Relaxed structures: CoCuGeSi

Films of CoCuGeSi with (010) faces were cut to different thicknesses. Each has the bulk's composition, and bare surfaces. Indices refer to the conventional cell of the ordered crystal (Pmn21). The in-plane lattice was held at the bulk's, and all atoms relaxed.

The (010) surface of CoCuGeSi (Pmn21), 5.6 Å film, relaxed in PBE (Quantum ESPRESSO):
8
Lattice="5.8271 0 0 0 3.2786 0 0 0 18.086" pbc="T T F"
Ge 2.619 1.639 6.599
Cu 0.977 0 7.694
Co 4.695 1.639 7.81
Si 3.364 0 8.617
Si 0.45 1.639 9.469
Co 1.781 0 10.276
Cu 3.891 1.639 10.392
Ge 5.532 0 11.487

The (010) surface of CoCuGeSi (Pmn21), 11.3 Å film, relaxed in PBE (Quantum ESPRESSO):
16
Lattice="5.8271 0 0 0 3.2786 0 0 0 23.7189" pbc="T T F"
Ge 2.64 1.639 6.572
Cu 0.967 0 7.715
Co 4.666 1.639 7.886
Si 3.295 0 8.606
Si 0.515 1.639 9.451
Cu 3.969 1.639 10.326
Co 1.836 0 10.418
Ge 5.42 0 11.52
Ge 2.506 1.639 12.198
Co 4.75 1.639 13.301
Cu 1.056 0 13.392
Si 3.429 0 14.268
Si 0.381 1.639 15.113
Co 1.752 0 15.833
Cu 3.881 1.639 16.004
Ge 5.554 0 17.147

The (010) surface of CoCuGeSi (Pmn21), 16.9 Å film, relaxed in PBE (Quantum ESPRESSO):
24
Lattice="5.8271 0 0 0 3.2786 0 0 0 29.3517" pbc="T T F"
Ge 2.621 1.639 6.587
Cu 0.963 0 7.761
Co 4.653 1.639 7.896
Si 3.284 0 8.616
Si 0.495 1.639 9.494
Cu 3.969 1.639 10.327
Co 1.841 0 10.456
Ge 5.386 0 11.576
Ge 2.521 1.639 12.197
Cu 1.076 0 13.419
Co 4.75 1.639 13.413
Si 3.404 0 14.245
Si 0.49 1.639 15.107
Co 1.837 0 15.938
Cu 3.989 1.639 15.933
Ge 5.435 0 17.155
Ge 2.472 1.639 17.776
Co 4.755 1.639 18.895
Cu 1.055 0 19.024
Si 3.408 0 19.858
Si 0.37 1.639 20.736
Co 1.74 0 21.456
Cu 3.876 1.639 21.591
Ge 5.535 0 22.765
